Relaxed structures: NiFe

In NiFe, a fraction x of the Ni atoms was replaced by Co. Every composition used one cell of 6 atoms with 3 of these sites, and the atoms and the lattice relaxed.

NiFe (C2/m), spin-polarized, relaxed in PBEsol:
{"group": "C2/m", "cell": {"a": 3.489, "b": 3.49, "c": 3.533, "beta": 90.03}, "sites": [["Fe", "2a", 0, 0, 0], ["Ni", "2d", 0, 0.5, 0.5]]}

NiFe (C2/m), spin-polarized, relaxed in r2SCAN:
{"group": "C2/m", "cell": {"a": 3.551, "b": 3.553, "c": 3.537, "beta": 90.03}, "sites": [["Fe", "2a", 0, 0, 0], ["Ni", "2d", 0, 0.5, 0.5]]}

NiFe (C2/m), spin-polarized, relaxed in HSE06 (doubtful):
{"group": "C2/m", "cell": {"a": 3.778, "b": 3.773, "c": 3.346, "beta": 90.19}, "sites": [["Fe", "2a", 0, 0, 0], ["Ni", "2d", 0, 0.5, 0.5]]}

CoFe (R-3m), spin-polarized, relaxed in r2SCAN:
{"group": "R-3m", "cell": {"a": 4.014, "c": 4.914}, "sites": [["Co", "3b", 0, 0, 0.5], ["Fe", "3a", 0, 0, 0]]}

CoFe (R-3m), spin-polarized, relaxed in HSE06:
{"group": "R-3m", "cell": {"a": 4.057, "c": 4.966}, "sites": [["Co", "3b", 0, 0, 0.5], ["Fe", "3a", 0, 0, 0]]}
